Relaxed structures from a DFT study of Sb on B's site in BAs (F-43m)

They can include metastable forms and reference structures, such as a clean host or a free molecule. Learned potentials proposed many of the starting structures, and made any amorphous part.

A periodic cell (As27B26Sb, charge +2), relaxed in r2SCAN:
54
Lattice="-7.1767 0 7.1767 0 7.1767 7.1767 -7.1767 7.1767 0" pbc="T T T"
B -2.425 2.43 0.032
B -4.734 4.733 0.032
B -2.415 0.023 2.425
B -4.773 2.387 2.404
B -0.024 2.42 2.425
B -7.135 4.744 2.426
B -2.388 4.777 2.403
B -4.745 7.141 2.426
As -3.581 3.583 3.589
As -5.973 5.975 3.599
As -8.366 8.367 3.598
B -7.154 2.433 4.739
B -11.906 7.18 4.736
B -2.43 7.16 4.737
B -7.183 11.907 4.739
B -9.553 4.787 4.781
B -4.771 4.775 4.788
B -7.169 7.171 4.788
B -9.567 9.567 4.787
B -4.785 9.553 4.781
As -5.978 3.594 5.98
As -8.364 5.978 5.974
As -3.588 5.98 5.98
As -10.75 8.361 5.979
As -5.975 8.364 5.974
As -8.36 10.747 5.979
B -4.741 2.425 7.163
B -7.171 4.787 7.174
B -9.556 7.169 7.174
B -4.782 7.173 7.174
B -7.167 9.554 7.174
B -9.596 11.916 7.163
As -8.364 3.6 8.366
As -10.743 5.976 8.366
As -5.976 5.978 8.36
As -8.363 8.363 8.36
As -3.594 8.365 8.366
As -5.973 10.74 8.366
As -10.757 10.759 8.354
As -12.971 8.552 8.566
As -8.542 12.965 8.566
B -4.78 4.783 9.552
B -7.169 7.17 9.558
B -9.557 9.557 9.552
As -8.358 5.981 10.749
As -10.764 8.365 10.744
As -5.979 8.359 10.749
As -13.149 10.753 10.744
As -8.365 10.764 10.745
As -10.75 13.153 10.743
As -8.598 8.606 12.935
As -12.914 12.91 12.934
As -10.756 10.758 13.139
Sb -7.165 7.169 14.283

A periodic cell (As27B26Sb), relaxed in r2SCAN:
54
Lattice="-7.1767 0 7.1767 0 7.1767 7.1767 -7.1767 7.1767 0" pbc="T T T"
B -2.412 2.417 0.037
B -4.745 4.746 0.04
B -2.403 0.04 2.415
B -4.797 2.405 2.398
B -0.046 2.407 2.414
B -7.176 4.758 2.424
B -2.405 4.8 2.4
B -4.757 7.182 2.425
As -3.594 3.595 3.59
As -5.986 5.989 3.587
As -8.381 8.381 3.589
B -4.712 0.04 4.731
B -0.04 4.713 4.732
B -7.177 2.423 4.767
B -2.402 2.406 4.802
B -9.548 4.792 4.788
B -4.789 4.791 4.793
B -7.182 7.184 4.79
B -2.42 7.182 4.766
B -4.791 9.551 4.791
As -5.987 3.598 5.988
As -8.373 5.987 5.98
As -3.593 5.987 5.988
As -10.769 8.388 5.985
As -5.984 8.375 5.98
As -8.385 10.77 5.986
B -4.763 2.437 7.197
B -7.183 4.793 7.186
B -9.571 7.186 7.179
B -4.79 7.183 7.186
B -7.184 9.573 7.18
B -9.61 11.936 7.197
As -8.381 3.599 8.378
As -10.774 5.991 8.368
As -5.98 5.982 8.372
As -8.374 8.376 8.371
As -3.595 8.382 8.378
As -10.771 10.772 8.369
As -5.988 10.776 8.367
As -13.019 8.555 8.54
As -8.553 13.016 8.542
B -4.787 4.788 9.571
B -7.177 7.178 9.573
B -9.569 9.571 9.575
As -13.174 10.731 10.735
As -10.731 13.175 10.735
As -8.375 5.981 10.763
As -10.767 8.369 10.768
As -5.978 8.375 10.763
As -8.366 10.769 10.766
As -12.638 12.642 12.619
As -8.528 8.532 13.028
As -10.736 10.738 13.153
Sb -14.122 14.118 14.174

A periodic cell (As27B26Sb, charge +1, atomic moments summing to 0.5 μB), relaxed in r2SCAN:
54
Lattice="-7.1767 0 7.1767 0 7.1767 7.1767 -7.1767 7.1767 0" pbc="T T T"
B -2.419 2.423 0.028
B -4.739 4.739 0.028
B -2.415 0.013 2.423
B -4.774 2.386 2.396
B -0.016 2.419 2.422
B -7.144 4.745 2.422
B -2.386 4.778 2.396
B -4.745 7.15 2.425
As -3.582 3.583 3.585
As -5.974 5.977 3.581
As -8.365 8.365 3.581
B -7.153 2.43 4.741
B -11.909 7.181 4.739
B -2.427 7.159 4.74
B -7.183 11.909 4.741
B -9.552 4.786 4.785
B -4.776 4.778 4.784
B -7.17 7.171 4.781
B -9.563 9.564 4.783
B -4.784 9.554 4.785
As -5.972 3.59 5.976
As -8.364 5.978 5.974
As -3.586 5.974 5.976
As -10.753 8.368 5.976
As -5.975 8.365 5.973
As -8.367 10.751 5.975
B -7.168 4.783 7.173
B -9.558 7.172 7.173
B -4.78 7.17 7.173
B -11.914 9.606 7.168
B -7.17 9.558 7.172
B -9.6 11.912 7.168
As -8.364 3.59 8.366
As -10.752 5.978 8.366
As -5.973 5.975 8.361
As -8.365 8.366 8.361
As -3.586 8.364 8.366
As -10.757 10.759 8.355
As -5.974 10.75 8.365
As -12.93 8.589 8.574
As -8.582 12.928 8.573
B -4.779 4.78 9.56
B -7.169 7.17 9.558
B -9.558 9.56 9.561
As -8.362 5.977 10.749
As -5.974 8.363 10.749
As -10.75 13.155 10.75
As -10.762 8.362 10.751
As -13.153 10.752 10.75
As -8.36 10.765 10.751
As -8.597 8.602 12.921
As -12.912 12.912 12.918
As -10.756 10.758 13.144
Sb -7.167 7.169 14.327

A periodic cell (As64B63Sb), relaxed in r2SCAN:
128
Lattice="-9.5689 0 9.5689 0 9.5689 9.5689 -9.5689 9.5689 0" pbc="T T T"
B -2.428 2.427 0.013
B -4.764 4.76 0.004
B -7.1 7.1 0.006
B -4.793 2.398 2.397
B -0.01 2.433 2.435
B -7.18 4.791 2.388
B -2.394 4.789 2.396
B -9.577 7.127 2.449
B -7.133 9.562 2.433
B -2.46 0.016 2.462
As -3.59 3.593 3.592
As -5.981 5.985 3.584
As -8.378 8.376 3.593
As -10.772 10.772 3.603
B -4.764 0.005 4.769
B -7.174 2.395 4.778
B -9.56 4.778 4.788
B -4.785 4.787 4.786
B -11.959 7.172 4.79
B -7.176 7.175 4.784
B -2.389 7.175 4.785
B -9.571 9.57 4.791
B -4.781 9.556 4.786
B -11.965 11.967 4.797
B -7.172 11.953 4.787
B -9.572 14.328 4.768
As -5.979 3.589 5.98
As -8.371 5.983 5.983
As -3.585 5.983 5.982
As -10.766 8.373 5.983
As -5.981 8.372 5.984
As -13.153 10.768 5.982
As -8.372 10.766 5.984
As -10.765 13.158 5.984
B -7.093 0.024 7.097
B -9.563 2.431 7.138
B -0.008 7.097 7.101
B -2.426 9.559 7.139
B -11.954 4.784 7.176
B -7.173 4.785 7.176
B -14.335 7.169 7.169
B -9.567 7.177 7.178
B -4.783 7.174 7.179
B -11.958 9.569 7.177
B -7.177 9.566 7.179
B -14.345 11.965 7.177
B -9.568 11.96 7.179
B -4.784 11.952 7.175
B -7.169 14.329 7.171
B -11.957 14.358 7.182
As -8.371 3.596 8.376
As -10.763 5.984 8.372
As -5.981 5.983 8.374
As -13.15 8.372 8.366
As -8.372 8.374 8.375
As -3.592 8.374 8.38
As -15.543 10.773 8.368
As -10.763 10.766 8.371
As -5.982 10.765 8.374
As -13.15 13.159 8.371
As -8.37 13.155 8.37
As -10.764 15.561 8.379
B -9.568 4.789 9.571
B -11.958 7.177 9.569
B -7.176 7.176 9.569
B -14.348 9.568 9.561
B -9.568 9.569 9.57
B -4.789 9.569 9.573
B -16.7 12.006 9.571
B -11.956 11.96 9.567
B -7.177 11.959 9.57
B -14.352 14.347 9.565
B -9.567 14.355 9.567
B -12.019 16.693 9.581
As -10.764 3.6 10.767
As -13.154 5.981 10.762
As -8.37 5.983 10.766
As -15.547 8.374 10.754
As -10.762 8.372 10.764
As -5.981 8.372 10.768
As -13.152 10.764 10.76
As -8.37 10.765 10.765
As -3.601 10.771 10.773
As -15.524 13.178 10.767
As -10.761 13.158 10.762
As -5.983 13.159 10.765
As -13.185 15.519 10.771
As -8.378 15.563 10.761
As -17.77 10.959 10.953
As -11.017 17.751 11.015
B -7.173 4.785 11.959
B -14.353 7.177 11.957
B -9.566 7.176 11.961
B -11.956 9.566 11.959
B -7.174 9.569 11.961
B -14.344 11.955 11.96
B -9.565 11.959 11.958
B -11.959 14.341 11.962
B -14.356 16.741 11.963
As -10.761 5.981 13.155
As -13.153 8.371 13.153
As -8.364 8.371 13.152
As -15.521 10.762 13.179
As -10.758 10.762 13.154
As -5.979 10.767 13.155
As -17.938 13.169 13.171
As -13.153 13.153 13.157
As -8.37 13.159 13.151
As -10.768 15.519 13.187
As -15.548 15.551 13.152
As -13.182 17.945 13.184
B -11.956 11.953 14.349
B -16.737 16.738 14.342
B -9.558 9.566 14.35
B -14.349 14.35 14.351
As -10.754 8.371 15.546
As -13.174 10.761 15.527
As -8.364 10.769 15.543
As -15.545 13.149 15.546
As -10.762 13.175 15.529
As -17.935 15.497 15.499
As -13.148 15.549 15.548
As -15.499 17.944 15.502
As -17.477 17.506 17.471
As -10.937 10.942 17.782
As -13.165 13.167 17.939
As -15.496 15.498 17.933
Sb -19.016 18.935 19.051

A periodic cell (As64B63Sb, charge +1, atomic moments summing to 0.5 μB), relaxed in r2SCAN:
128
Lattice="-9.5689 0 9.5689 0 9.5689 9.5689 -9.5689 9.5689 0" pbc="T T T"
B -2.442 2.442 0.009
B -4.782 4.78 0.009
B -7.115 7.117 0.004
B -4.79 2.396 2.394
B -0.009 2.447 2.445
B -7.176 4.785 2.391
B -2.394 4.786 2.393
B -4.783 7.173 2.392
B -7.125 9.555 2.442
B -2.46 0.011 2.458
B -9.562 7.118 2.451
As -3.589 3.59 3.587
As -5.981 5.982 3.586
As -8.377 8.376 3.597
As -10.768 10.769 3.599
B -4.783 0.009 4.783
B -7.172 2.395 4.777
B -2.395 2.396 4.789
B -9.558 4.78 4.785
B -4.784 4.784 4.782
B -0.011 4.78 4.782
B -11.961 7.177 4.79
B -7.175 7.174 4.784
B -2.394 7.173 4.78
B -9.571 9.57 4.791
B -4.784 9.555 4.783
B -7.177 11.96 4.79
As -5.979 3.59 5.978
As -8.373 5.985 5.981
As -3.588 5.982 5.979
As -10.767 8.376 5.984
As -5.984 8.373 5.981
As -13.154 10.768 5.981
As -8.374 10.768 5.984
As -10.767 13.157 5.983
B -7.11 0.01 7.107
B -9.558 2.442 7.124
B -0.007 7.116 7.111
B -2.441 9.553 7.125
B -4.778 2.396 7.171
B -11.959 4.79 7.176
B -7.173 4.787 7.172
B -2.393 4.783 7.174
B -14.345 7.177 7.173
B -9.567 7.179 7.176
B -4.787 7.173 7.173
B -11.959 9.571 7.177
B -7.178 9.568 7.177
B -9.57 11.96 7.178
B -4.791 11.959 7.176
B -7.176 14.344 7.174
As -8.372 3.603 8.371
As -10.765 5.988 8.371
As -5.983 5.984 8.371
As -13.152 8.376 8.369
As -8.373 8.376 8.371
As -3.601 8.374 8.374
As -15.537 10.769 8.367
As -10.764 10.767 8.371
As -5.986 10.768 8.372
As -13.153 13.157 8.369
As -8.373 13.156 8.371
As -10.765 15.547 8.372
B -7.121 2.447 9.558
B -9.568 4.793 9.567
B -4.785 4.78 9.557
B -2.456 7.116 9.56
B -11.96 7.178 9.568
B -7.177 7.178 9.566
B -14.345 9.57 9.564
B -9.569 9.569 9.567
B -4.793 9.569 9.57
B -11.958 11.96 9.565
B -7.179 11.96 9.569
B -9.569 14.349 9.566
Sb -9.557 19.087 9.577
As -10.763 3.602 10.762
As -13.154 5.985 10.763
As -8.372 5.988 10.763
As -15.539 8.376 10.759
As -10.764 8.375 10.762
As -5.985 8.374 10.765
As -13.152 10.768 10.761
As -8.373 10.767 10.762
As -3.601 10.768 10.766
As -15.52 13.188 10.763
As -10.765 13.156 10.763
As -5.985 13.157 10.764
As -13.191 15.517 10.765
As -8.375 15.548 10.76
As -17.718 10.995 10.986
As -11.035 17.696 11.028
B -7.177 4.791 11.958
B -9.569 7.178 11.958
B -4.791 7.176 11.96
B -11.959 9.567 11.957
B -7.177 9.57 11.958
B -14.346 11.96 11.959
B -9.567 11.96 11.957
B -11.961 14.344 11.96
As -8.37 8.375 13.15
As -10.764 10.767 13.149
As -10.765 5.984 13.152
As -13.154 8.373 13.152
As -15.519 10.769 13.185
As -5.983 10.768 13.152
As -17.94 13.188 13.185
As -13.157 13.158 13.155
As -8.371 13.157 13.151
As -10.768 15.517 13.189
As -15.551 15.554 13.153
As -13.192 17.945 13.19
B -7.175 7.177 14.344
B -9.566 9.569 14.342
B -11.96 11.959 14.345
B -14.353 14.354 14.351
As -10.761 8.374 15.534
As -13.185 10.767 15.519
As -8.369 10.767 15.534
As -15.549 13.158 15.548
As -10.765 13.186 15.52
As -17.939 15.517 15.512
As -13.155 15.554 15.549
As -15.514 17.945 15.512
As -10.974 10.976 17.73
As -17.677 17.695 17.67
As -13.184 13.186 17.939
As -15.514 15.517 17.936

A periodic cell (As64B63Sb, charge +2), relaxed in r2SCAN:
128
Lattice="-9.5689 0 9.5689 0 9.5689 9.5689 -9.5689 9.5689 0" pbc="T T T"
B -2.451 2.45 0.015
B -4.784 4.785 0.009
B -7.118 7.117 0.011
B -4.79 2.4 2.396
B -0.018 2.45 2.449
B -7.171 4.779 2.395
B -2.399 4.79 2.396
B -9.554 7.119 2.445
B -4.781 7.172 2.394
B -7.122 9.555 2.443
B -2.454 0.018 2.451
As -3.59 3.59 3.588
As -5.979 5.979 3.586
As -8.373 8.373 3.603
As -10.766 10.765 3.609
B -4.785 0.013 4.781
B -7.171 2.399 4.776
B -2.399 2.399 4.788
B -9.557 4.786 4.781
B -4.785 4.786 4.782
B -0.013 4.785 4.781
B -11.96 7.177 4.79
B -7.172 7.172 4.785
B -2.398 7.172 4.777
B -9.569 9.568 4.794
B -4.784 9.558 4.781
B -7.178 11.96 4.79
As -5.979 3.59 5.976
As -8.372 5.982 5.979
As -3.59 5.979 5.976
As -10.765 8.371 5.984
As -5.982 8.373 5.978
As -13.154 10.764 5.98
As -8.372 10.764 5.984
As -10.764 13.155 5.98
B -7.114 0.017 7.113
B -9.552 2.449 7.116
B -0.015 7.117 7.115
B -2.446 9.554 7.119
B -4.778 2.399 7.168
B -11.959 4.793 7.175
B -7.171 4.789 7.168
B -2.398 4.779 7.168
B -14.342 7.177 7.173
B -9.566 7.178 7.175
B -4.789 7.172 7.168
B -11.959 9.571 7.175
B -7.178 9.566 7.174
B -9.571 11.959 7.175
B -4.793 11.96 7.174
B -7.177 14.342 7.173
As -8.373 3.609 8.372
As -10.765 5.988 8.37
As -5.981 5.982 8.369
As -13.149 8.372 8.369
As -8.373 8.373 8.37
As -3.607 8.373 8.37
As -15.526 10.764 8.37
As -10.763 10.763 8.371
As -5.988 10.764 8.369
As -8.372 13.149 8.369
As -13.154 13.155 8.37
As -10.765 15.528 8.369
B -7.117 2.45 9.55
B -9.569 4.798 9.566
B -4.784 4.785 9.553
B -2.45 7.117 9.55
B -11.96 7.177 9.569
B -7.178 7.178 9.562
B -14.34 9.568 9.566
B -9.569 9.568 9.566
B -4.798 9.568 9.566
B -11.959 11.959 9.563
B -7.178 11.959 9.568
B -9.569 14.34 9.566
Sb -9.567 19.133 9.567
As -10.764 3.61 10.762
As -13.157 5.982 10.762
As -8.373 5.988 10.762
As -15.531 8.373 10.761
As -10.764 8.373 10.761
As -5.989 8.372 10.762
As -13.149 10.764 10.762
As -8.374 10.764 10.761
As -3.612 10.764 10.762
As -10.765 13.149 10.761
As -15.516 13.19 10.765
As -5.983 13.156 10.761
As -13.19 15.516 10.767
As -8.372 15.529 10.761
As -17.728 10.984 10.977
As -10.991 17.721 10.986
B -7.178 4.794 11.957
B -9.572 7.178 11.957
B -4.795 7.178 11.957
B -11.96 9.566 11.957
B -7.179 9.572 11.956
B -14.344 11.96 11.957
B -9.566 11.96 11.957
B -11.96 14.343 11.957
As -8.373 8.372 13.146
As -10.765 10.764 13.147
As -10.766 5.983 13.153
As -13.156 8.372 13.152
As -15.517 10.768 13.186
As -5.983 10.765 13.152
As -17.938 13.19 13.187
As -13.156 13.155 13.153
As -8.373 13.156 13.152
As -15.549 15.548 13.154
As -10.77 15.516 13.185
As -13.192 17.936 13.188
B -7.177 7.177 14.339
B -9.569 9.568 14.338
B -11.959 11.96 14.341
B -14.353 14.352 14.35
As -10.764 8.373 15.527
As -13.188 10.768 15.514
As -8.373 10.764 15.525
As -15.549 13.156 15.545
As -10.767 13.19 15.514
As -17.935 15.515 15.513
As -13.156 15.548 15.545
As -15.515 17.935 15.512
As -10.98 10.983 17.726
As -17.715 17.718 17.712
As -13.189 13.189 17.935
As -15.515 15.516 17.931

A periodic cell (As64B63Sb), relaxed in r2SCAN:
128
Lattice="-9.5689 0 9.5689 0 9.5689 9.5689 -9.5689 9.5689 0" pbc="T T T"
B -2.441 2.444 0.018
B -4.763 4.765 0.012
B -7.095 7.098 0.019
B -2.438 0.012 2.441
B -4.792 2.397 2.399
B -0.013 2.443 2.443
B -7.176 4.783 2.396
B -2.397 4.795 2.4
B -9.568 7.129 2.443
B -4.782 7.176 2.395
B -7.128 9.571 2.443
As -3.59 3.591 3.593
As -5.979 5.979 3.589
As -8.372 8.373 3.595
As -10.767 10.767 3.604
B -4.765 0.009 4.767
B -7.176 2.391 4.785
B -2.396 2.397 4.794
B -9.559 4.78 4.786
B -4.786 4.786 4.789
B -0.009 4.766 4.766
B -11.956 7.174 4.79
B -7.174 7.174 4.786
B -2.392 7.177 4.784
B -9.568 9.569 4.791
B -4.781 9.559 4.784
B -7.173 11.958 4.788
As -5.98 3.585 5.982
As -8.37 5.979 5.982
As -3.586 5.979 5.981
As -10.763 8.371 5.986
As -5.979 8.37 5.982
As -13.156 10.763 5.98
As -8.371 10.764 5.984
As -10.763 13.156 5.98
B -7.099 0.016 7.101
B -9.566 2.44 7.131
B -0.016 7.099 7.099
B -2.439 9.57 7.13
B -11.957 4.785 7.177
B -7.174 4.786 7.176
B -14.336 7.172 7.174
B -9.566 7.175 7.178
B -4.784 7.175 7.176
B -11.96 9.569 7.178
B -7.175 9.567 7.177
B -14.352 11.96 7.178
B -9.568 11.962 7.177
B -4.785 11.957 7.176
B -7.17 14.34 7.173
B -11.961 14.352 7.178
As -8.371 3.592 8.374
As -10.764 5.981 8.374
As -5.979 5.979 8.372
As -13.151 8.367 8.373
As -8.37 8.371 8.373
As -3.592 8.373 8.374
As -15.544 10.762 8.373
As -10.763 10.764 8.371
As -5.981 10.764 8.373
As -13.155 13.153 8.369
As -8.368 13.151 8.371
As -10.762 15.542 8.371
B -7.129 2.439 9.569
B -9.568 4.788 9.57
B -4.784 4.781 9.561
B -2.439 7.131 9.569
B -11.96 7.176 9.572
B -7.175 7.176 9.568
B -14.35 9.565 9.569
B -9.568 9.569 9.569
B -4.788 9.569 9.57
B -11.959 11.96 9.567
B -7.175 11.962 9.571
B -9.564 14.35 9.568
As -10.769 3.602 10.773
As -13.156 5.978 10.767
As -8.372 5.981 10.766
As -15.544 8.369 10.769
As -10.763 8.369 10.765
As -5.982 8.371 10.766
As -13.152 10.76 10.763
As -8.369 10.764 10.765
As -3.601 10.767 10.771
As -15.521 13.179 10.764
As -10.76 13.152 10.763
As -5.977 13.156 10.767
As -13.18 15.519 10.762
As -8.369 15.542 10.767
As -17.758 10.972 10.973
As -10.968 17.757 10.971
B -7.175 4.785 11.958
B -9.569 7.176 11.961
B -4.786 7.175 11.958
B -11.958 9.565 11.961
B -7.176 9.57 11.962
B -14.345 11.958 11.96
B -9.565 11.959 11.961
B -11.957 14.346 11.96
As -15.547 15.546 13.15
As -10.763 5.978 13.158
As -13.153 8.367 13.156
As -8.37 8.369 13.153
As -15.52 10.763 13.184
As -10.76 10.76 13.155
As -5.977 10.763 13.158
As -17.941 13.174 13.178
As -13.153 13.153 13.156
As -8.368 13.152 13.157
As -10.761 15.519 13.185
As -13.173 17.942 13.177
B -7.171 7.172 14.337
B -11.958 11.958 14.347
B -9.566 9.565 14.352
B -14.351 14.351 14.353
As -10.765 8.369 15.548
As -13.181 10.762 15.523
As -8.369 10.763 15.548
As -10.763 13.179 15.524
As -17.94 15.496 15.497
As -15.495 17.941 15.498
As -15.547 13.149 15.55
As -13.149 15.545 15.55
As -17.489 17.485 17.494
As -10.972 10.975 17.761
As -13.175 13.173 17.944
As -15.494 15.495 17.944
Sb -18.999 18.994 19.016

A periodic cell (As64B63Sb, charge +1, atomic moments summing to 0.5 μB), relaxed in r2SCAN:
128
Lattice="-9.5689 0 9.5689 0 9.5689 9.5689 -9.5689 9.5689 0" pbc="T T T"
Sb -0.009 0.008 0.006
B -2.448 2.45 0.008
B -4.783 4.784 0.011
B -7.121 7.122 0.012
B -2.448 0.011 2.446
B -4.785 2.394 2.392
B -0.009 2.45 2.446
B -7.172 4.78 2.395
B -2.394 4.789 2.393
B -4.781 7.174 2.394
B -7.117 9.561 2.45
B -9.556 7.117 2.451
As -3.587 3.587 3.585
As -5.978 5.979 3.588
As -8.37 8.372 3.599
As -10.762 10.763 3.596
B -4.785 0.012 4.783
B -7.172 2.396 4.779
B -2.394 2.394 4.783
B -9.556 4.784 4.784
B -4.782 4.784 4.781
B -0.011 4.784 4.782
B -11.96 7.176 4.791
B -7.172 7.174 4.786
B -2.395 7.174 4.779
B -9.568 9.569 4.79
B -4.784 9.557 4.782
B -7.176 11.961 4.79
As -5.979 3.59 5.977
As -8.37 5.982 5.98
As -3.588 5.979 5.977
As -10.764 8.371 5.983
As -5.982 8.37 5.981
As -13.154 10.765 5.98
As -8.371 10.764 5.982
As -10.766 13.153 5.98
B -7.123 0.014 7.122
B -9.556 2.453 7.117
B -0.013 7.122 7.12
B -2.451 9.561 7.115
B -4.781 2.396 7.171
B -11.959 4.791 7.175
B -7.172 4.791 7.17
B -2.395 4.781 7.171
B -14.346 7.178 7.178
B -9.567 7.178 7.176
B -4.787 7.174 7.171
B -11.959 9.57 7.176
B -7.178 9.568 7.175
B -9.569 11.96 7.175
B -4.791 11.961 7.175
B -7.177 14.347 7.177
As -8.37 3.601 8.368
As -10.763 5.984 8.37
As -5.981 5.982 8.369
As -13.151 8.372 8.372
As -8.373 8.373 8.37
As -3.599 8.372 8.369
As -15.536 10.766 8.371
As -10.764 10.764 8.37
As -5.984 10.763 8.37
As -13.155 13.154 8.369
As -8.372 13.151 8.371
As -10.765 15.533 8.371
B -7.118 2.452 9.555
B -9.567 4.793 9.566
B -4.785 4.784 9.556
B -2.451 7.118 9.555
B -11.959 7.178 9.569
B -7.178 7.178 9.564
B -14.344 9.57 9.567
B -9.569 9.57 9.567
B -4.792 9.568 9.566
B -11.96 11.96 9.565
B -7.177 11.96 9.568
B -9.569 14.344 9.568
As -10.764 3.599 10.762
As -13.154 5.982 10.764
As -8.371 5.985 10.762
As -15.535 8.373 10.764
As -10.764 8.373 10.763
As -5.986 8.371 10.762
As -13.152 10.765 10.764
As -8.372 10.765 10.763
As -3.598 10.763 10.76
As -15.516 13.189 10.764
As -10.765 13.151 10.764
As -5.981 13.152 10.764
As -13.191 15.515 10.763
As -8.372 15.532 10.765
As -17.7 11.002 10.997
As -11.006 17.69 11.006
B -7.177 4.792 11.958
B -9.57 7.178 11.957
B -4.793 7.177 11.958
B -11.96 9.568 11.958
B -7.177 9.571 11.958
B -14.346 11.961 11.96
B -9.567 11.96 11.959
B -11.96 14.346 11.959
As -8.373 8.372 13.149
As -10.765 5.981 13.153
As -13.154 8.37 13.153
As -15.516 10.764 13.188
As -10.765 10.765 13.151
As -5.981 10.765 13.153
As -17.94 13.188 13.187
As -13.156 13.156 13.155
As -8.371 13.154 13.154
As -15.551 15.55 13.155
As -10.763 15.514 13.189
As -13.189 17.939 13.188
B -7.179 7.179 14.345
B -9.568 9.57 14.343
B -11.961 11.961 14.345
B -14.353 14.354 14.352
As -10.765 8.373 15.535
As -13.19 10.764 15.514
As -8.372 10.766 15.535
As -15.55 13.156 15.549
As -10.764 13.188 15.515
As -17.942 15.517 15.517
As -15.519 17.94 15.518
As -13.156 15.549 15.55
As -10.999 11.003 17.698
As -17.713 17.712 17.713
As -13.189 13.188 17.938
As -15.517 15.517 17.942

A periodic cell (As27B26Sb, charge +2), relaxed in HSE06:
54
Lattice="-7.1767 0 7.1767 0 7.1767 7.1767 -7.1767 7.1767 0" pbc="T T T"
B -2.425 2.43 0.033
B -4.735 4.734 0.033
B -2.413 0.024 2.424
B -4.772 2.387 2.406
B -0.027 2.419 2.425
B -7.135 4.746 2.424
B -2.388 4.777 2.406
B -4.747 7.141 2.424
As -3.58 3.582 3.591
As -5.971 5.974 3.601
As -8.365 8.366 3.601
B -7.155 2.431 4.741
B -11.91 7.179 4.739
B -2.428 7.162 4.739
B -7.183 11.909 4.741
B -9.554 4.786 4.778
B -4.77 4.775 4.79
B -7.168 7.17 4.79
B -9.567 9.566 4.791
B -4.783 9.554 4.778
As -5.978 3.595 5.98
As -8.364 5.977 5.971
As -3.587 5.981 5.98
As -10.75 8.359 5.98
As -5.973 8.364 5.971
As -8.358 10.745 5.98
B -4.746 2.421 7.164
B -7.172 4.788 7.174
B -9.555 7.167 7.174
B -4.782 7.173 7.174
B -7.165 9.553 7.174
B -9.591 11.92 7.164
As -10.757 10.759 8.347
As -8.365 3.603 8.365
As -10.741 5.976 8.365
As -5.974 5.978 8.358
As -8.362 8.362 8.358
As -3.596 8.365 8.365
As -5.973 10.738 8.366
As -12.98 8.544 8.56
As -8.533 12.975 8.559
B -4.779 4.782 9.551
B -7.168 7.17 9.556
B -9.558 9.558 9.55
As -8.357 5.983 10.747
As -10.762 8.363 10.741
As -5.98 8.358 10.748
As -13.151 10.754 10.742
As -8.363 10.764 10.742
As -10.751 13.155 10.741
As -8.592 8.6 12.942
As -12.922 12.917 12.941
As -10.757 10.759 13.138
Sb -7.172 7.171 14.294

A periodic cell (As27B26Sb, charge +1, net moment 1 μB), relaxed in HSE06:
54
Lattice="-7.1767 0 7.1767 0 7.1767 7.1767 -7.1767 7.1767 0" pbc="T T T"
B -2.419 2.423 0.028
B -4.742 4.741 0.029
B -2.416 0.013 2.424
B -4.774 2.385 2.396
B -0.018 2.42 2.422
B -7.144 4.745 2.422
B -2.386 4.779 2.396
B -4.745 7.151 2.423
As -3.58 3.581 3.583
As -5.973 5.978 3.578
As -8.363 8.362 3.579
B -7.154 2.428 4.745
B -0.008 4.736 4.745
B -11.914 7.181 4.743
B -2.424 7.16 4.743
B -9.553 4.786 4.785
B -4.775 4.779 4.781
B -7.168 7.17 4.78
B -9.561 9.561 4.781
B -4.784 9.555 4.785
As -5.971 3.594 5.975
As -8.362 5.978 5.969
As -3.587 5.974 5.974
As -10.749 8.367 5.975
As -5.974 8.363 5.97
As -8.366 10.747 5.976
B -4.737 2.429 7.165
B -7.168 4.786 7.172
B -9.555 7.171 7.171
B -4.781 7.169 7.171
B -7.169 9.555 7.171
B -9.6 11.911 7.165
As -8.362 3.594 8.362
As -10.749 5.979 8.363
As -5.971 5.973 8.359
As -8.366 8.367 8.359
As -3.588 8.361 8.363
As -5.975 10.747 8.363
As -10.757 10.759 8.353
As -12.925 8.597 8.575
As -8.59 12.921 8.575
B -7.168 7.17 9.555
B -9.558 9.561 9.562
B -11.956 11.956 9.562
As -8.361 5.979 10.746
As -10.762 8.361 10.75
As -5.977 8.362 10.746
As -13.155 10.753 10.75
As -8.36 10.764 10.75
As -10.753 13.157 10.75
As -8.588 8.592 12.933
As -12.927 12.925 12.932
As -10.757 10.759 13.143
Sb -14.343 14.344 14.344

A periodic cell (As27B26Sb), relaxed in HSE06:
54
Lattice="-7.1767 0 7.1767 0 7.1767 7.1767 -7.1767 7.1767 0" pbc="T T T"
B -2.404 2.41 0.039
B -4.743 4.744 0.032
B -2.397 0.043 2.41
B -4.799 2.41 2.397
B -0.051 2.402 2.41
B -7.174 4.761 2.422
B -2.41 4.804 2.398
B -4.76 7.181 2.423
As -3.599 3.602 3.59
As -5.988 5.992 3.586
As -8.386 8.384 3.591
B -4.709 0.04 4.731
B -0.041 4.71 4.732
B -7.173 2.419 4.772
B -2.406 2.41 4.8
B -9.545 4.79 4.788
B -4.792 4.796 4.796
B -7.184 7.186 4.789
B -2.417 7.179 4.771
B -4.79 9.549 4.792
As -5.987 3.601 5.992
As -8.372 5.99 5.979
As -3.596 5.989 5.992
As -10.769 8.393 5.987
As -5.987 8.374 5.98
As -8.391 10.77 5.989
B -4.765 2.438 7.199
B -7.185 4.796 7.189
B -9.57 7.189 7.178
B -4.792 7.186 7.189
B -7.186 9.572 7.179
B -9.61 11.938 7.2
As -8.384 3.603 8.379
As -10.778 5.995 8.36
As -5.978 5.981 8.375
As -8.377 8.379 8.373
As -3.598 8.384 8.379
As -10.772 10.773 8.372
As -5.992 10.779 8.359
As -13.025 8.548 8.534
As -8.545 13.021 8.536
B -7.177 7.179 9.572
B -9.571 9.574 9.58
B -11.964 11.964 9.578
As -13.177 10.723 10.731
As -10.724 13.176 10.732
As -8.375 5.982 10.76
As -10.766 8.363 10.768
As -5.977 8.375 10.76
As -8.358 10.768 10.766
As -12.628 12.63 12.602
As -8.516 8.52 13.035
As -10.728 10.73 13.152
Sb -14.129 14.116 14.189
